Crystal record: Rb2AsI5 (I4mm)

This crystal was built from Cs2AsBr5 (I4mm) by replacing Cs by Rb, then replacing Br by I.

How was it computed?
The geometry is from r2SCAN (our DFT code, 500 eV cutoff) under symmetry constraints. Single-point runs followed with the hybrid HSE06 (VASP). Values from PBEsol (our DFT code) follow a separate relaxation.

Computing times, on virtual CPUs of a shared AMD EPYC server
Method | k-points | One run
r2SCAN (our DFT code) | 4×4×4 | 76 s on 1 CPU
PBEsol (our DFT code) | 4×4×4 | 41 s on 1 CPU
MGGAC (VASP) | 4×4×4 | not given
HISS (our DFT code) | 3×3×3 | 72 s on 2 CPUs
HSE06 (VASP) | 3×3×3 | not given
One run is the wall time to compute the 8-atom cell from scratch, at fixed geometry with those k-points, plus any analysis of its bands, orbitals and charges, which differs between methods.

Spin-orbit coupling is left out of the properties listed below, though the crystal holds I. The formation energy's elemental references include the I2 molecule.

What does the calculation predict?
Property | Method and value
Band gap (eV) | r2SCAN gives 2.25, HSE06 gives 2.69, PBEsol gives 1.91
Formation energy (eV/atom) | r2SCAN gives −1.109, PBEsol gives −1.028
Volume per atom (Å³) | r2SCAN gives 47.01, PBEsol gives 44.37
Harmonic-mean electron mass (m_e) | r2SCAN gives 0.557, PBEsol gives 0.510

In r2SCAN the gap is indirect; the valence edge is mainly I p; the conduction edge is mainly As p and I p. r2SCAN+D4 in our DFT code has no result, as its dispersion term jumps near this geometry.

What is known of its stability?
At 0 K, r2SCAN finds a vibration that is very soft or unstable.

Where are the atoms?
The crystal is tetragonal (I4mm). Its primitive cell in POSCAR format:
Rb2AsI5
1.0
-4.2973 4.2973 5.0911
4.2973 -4.2973 5.0911
4.2973 4.2973 -5.0911
As I Rb
1 5 2
Direct
0.77 0.77 0
0.022 0.022 0
0.9841 0.5105 0
0.9841 0.9841 0.4736
0.5105 0.9841 0
0.5105 0.5105 0.5264
0.4984 0.9984 0.5
0.9984 0.4984 0.5